Relaxed structures: Ga2Se3

In Ga2Se3, one Ga atom in 20 (site 2 of 2) was replaced by Cd or Hg. All runs used one cell of 50 atoms, in which the atoms and the lattice relaxed.

Cd substituting for Ga (site 2 of 2) in Ga2Se3 (Cc), 1 in 20, spin-polarized, relaxed in r2SCAN:
50
Lattice="-8.8389 -0.0008 6.3232 8.0291 5.9031 6.3403 -8.0438 5.9466 -6.3622" pbc="T T T"
Ga -9.173 5.021 -3.188
Se -3.631 6.843 -2.454
Se -10.531 6.937 -2.478
Se -3.361 2.882 -2.439
Se -7.008 5.283 -2.352
Ga -10.192 6.929 -0.051
Ga -0.188 8.83 -0.066
Ga -6.95 8.855 -0.061
Ga -0.005 0.988 0.004
Ga -3.518 2.926 -0.043
Ga -3.37 6.913 -0.017
Se -7.955 2.991 0.658
Se -1.169 3.024 0.725
Se -11.446 4.981 0.743
Se -4.681 4.963 0.704
Se -7.948 6.837 0.695
Se -4.59 8.941 0.665
Se -1.337 10.896 0.697
Se -14.689 6.9 0.793
Se -1.198 6.916 0.843
Ga -7.975 2.989 3.126
Ga -4.414 4.901 3.144
Ga -11.407 8.928 3.117
Ga -4.619 8.894 3.121
Ga -1.242 2.991 3.172
Ga -11.091 4.911 3.194
Ga 2.301 4.933 3.196
Cd 2.116 8.976 3.191
Se -5.739 6.844 3.844
Se -9.039 8.814 3.794
Se -2.245 8.84 3.84
Se -5.622 2.872 3.858
Se 1.131 2.862 3.854
Se 0.899 6.753 3.93
Se -5.594 10.87 3.94
Se -2.247 4.937 4.016
Se 4.491 4.916 4.036
Se -8.877 4.989 3.95
Ga -5.682 2.946 6.319
Ga 1.296 6.856 6.3
Ga -5.509 6.956 6.297
Ga -2.302 8.842 6.301
Se -6.694 8.995 6.853
Se -3.307 3.024 7.027
Se -0.044 4.929 7.08
Se -6.797 4.988 7.065
Se -3.324 6.914 7.155
Se 3.467 6.91 7.187
Ga 0.249 4.887 9.506
Se -1.072 6.835 10.221

Cd substituting for Ga (site 2 of 2) in Ga2Se3 (Cc), 1 in 20, spin-polarized, relaxed in PBEsol:
50
Lattice="-8.7588 0.0054 6.2753 7.9259 5.827 6.2556 -7.9402 5.8567 -6.2653" pbc="T T T"
Ga -9.036 4.93 -3.12
Se -3.299 2.761 -2.43
Se -3.643 6.74 -2.433
Se -10.444 6.826 -2.436
Se -6.894 5.197 -2.248
Ga -0.012 0.978 0.008
Ga -3.477 2.886 -0.035
Ga -10.071 6.845 -0.013
Ga -3.339 6.827 -0.001
Ga -6.871 8.732 -0.024
Ga -0.179 8.715 -0.048
Se -7.839 3.029 0.656
Se -1.129 3.05 0.7
Se -11.38 4.92 0.744
Se -4.691 4.899 0.689
Se -4.507 8.891 0.659
Se -1.385 10.745 0.685
Se -7.855 6.737 0.804
Se -14.517 6.77 0.873
Se -1.166 6.786 0.879
Ga -7.895 2.949 3.114
Ga -1.222 2.948 3.142
Ga -4.379 4.824 3.123
Ga -11.281 8.807 3.114
Ga -4.562 8.769 3.108
Cd 2.093 8.856 3.143
Ga -10.995 4.833 3.186
Ga 2.26 4.859 3.164
Se -5.545 2.763 3.813
Se 1.146 2.754 3.797
Se -5.742 6.745 3.805
Se -8.918 8.625 3.77
Se -2.196 8.648 3.793
Se 0.828 6.669 3.862
Se -5.518 10.762 3.945
Se -2.212 4.904 4.01
Se 4.453 4.885 4.018
Se -8.782 4.954 3.968
Ga 1.255 6.786 6.232
Ga -2.284 8.728 6.243
Ga -5.633 2.907 6.267
Ga -5.466 6.869 6.254
Se -6.598 8.947 6.78
Se -3.262 3.061 6.935
Se -6.8 4.93 6.99
Se -0.117 4.881 6.986
Se -3.282 6.79 7.13
Se 3.426 6.787 7.142
Ga 0.216 4.821 9.405
Se -1.146 6.742 10.098

Hg substituting for Ga (site 2 of 2) in Ga2Se3 (Cc), 1 in 20, spin-polarized, relaxed in r2SCAN:
50
Lattice="-8.8358 0.002 6.3227 8.0242 5.8989 6.3395 -8.0462 5.9573 -6.3663" pbc="T T T"
Ga -9.185 5.039 -3.194
Se -3.634 6.842 -2.455
Se -10.542 6.952 -2.484
Se -3.365 2.875 -2.448
Se -7.021 5.329 -2.334
Ga -3.518 2.927 -0.053
Ga -10.199 6.938 -0.057
Ga -0.185 8.833 -0.07
Ga -6.951 8.865 -0.067
Ga -0.001 0.993 0.003
Ga -3.367 6.918 -0.019
Se -7.952 2.992 0.654
Se -1.17 3.026 0.723
Se -11.446 4.988 0.74
Se -4.677 4.967 0.699
Se -7.947 6.837 0.671
Se -4.59 8.946 0.662
Se -1.334 10.903 0.693
Se -14.685 6.92 0.787
Se -1.196 6.924 0.844
Ga -7.974 2.992 3.121
Ga -4.413 4.905 3.139
Ga -11.41 8.931 3.112
Ga -4.621 8.894 3.117
Ga -1.246 2.995 3.168
Ga -11.093 4.91 3.194
Ga 2.309 4.932 3.19
Hg 2.058 9.019 3.22
Se -5.739 6.846 3.841
Se -9.042 8.819 3.788
Se -2.245 8.848 3.836
Se -5.621 2.876 3.853
Se 1.127 2.866 3.853
Se -8.878 4.989 3.948
Se 0.886 6.736 3.922
Se -2.25 4.937 4.02
Se 4.493 4.906 4.039
Se -5.605 10.862 3.954
Ga -5.679 2.952 6.313
Ga 1.293 6.854 6.291
Ga -5.508 6.964 6.297
Ga -2.303 8.848 6.299
Se -6.686 9.012 6.843
Se -3.304 3.024 7.027
Se -0.044 4.925 7.081
Se -6.794 4.995 7.061
Se -3.323 6.919 7.15
Se 3.462 6.908 7.18
Ga 0.243 4.883 9.506
Se -1.075 6.834 10.219

Hg substituting for Ga (site 2 of 2) in Ga2Se3 (Cc), 1 in 20, spin-polarized, relaxed in PBEsol (doubtful):
50
Lattice="-8.7581 0.0148 6.2793 7.9163 5.8242 6.2559 -7.9385 5.8573 -6.2588" pbc="T T T"
Ga -9.034 4.937 -3.107
Se -3.298 2.745 -2.435
Se -3.647 6.731 -2.43
Se -10.448 6.828 -2.424
Se -6.906 5.207 -2.192
Ga -0.007 0.984 0.009
Ga -3.476 2.887 -0.041
Ga -3.338 6.832 0.001
Ga -10.068 6.854 0
Ga -6.876 8.739 -0.013
Ga -0.182 8.72 -0.045
Se -7.836 3.04 0.656
Se -1.129 3.053 0.702
Se -4.689 4.902 0.688
Se -4.507 8.898 0.664
Se -1.383 10.749 0.699
Se -11.377 4.929 0.754
Se -7.863 6.761 0.84
Se -14.514 6.792 0.888
Se -1.167 6.791 0.887
Ga -1.225 2.945 3.141
Ga -7.894 2.952 3.113
Ga -4.377 4.825 3.12
Ga -11.287 8.808 3.118
Ga -4.564 8.764 3.109
Ga -10.994 4.832 3.197
Ga 2.26 4.851 3.16
Hg 2.053 8.896 3.153
Se 1.141 2.746 3.804
Se -5.543 2.764 3.811
Se -5.744 6.741 3.804
Se 0.811 6.651 3.849
Se -8.925 8.626 3.779
Se -2.2 8.649 3.801
Se -8.783 4.949 3.982
Se -2.21 4.903 4.015
Se 4.448 4.873 4.022
Se -5.536 10.739 3.983
Ga 1.246 6.796 6.219
Ga -5.633 2.919 6.263
Ga -5.468 6.874 6.254
Ga -2.291 8.736 6.25
Se -6.593 8.963 6.766
Se -3.265 3.072 6.933
Se -6.805 4.939 6.991
Se -0.122 4.891 6.987
Se -3.288 6.798 7.136
Se 3.413 6.786 7.135
Ga 0.202 4.824 9.406
Se -1.156 6.745 10.103
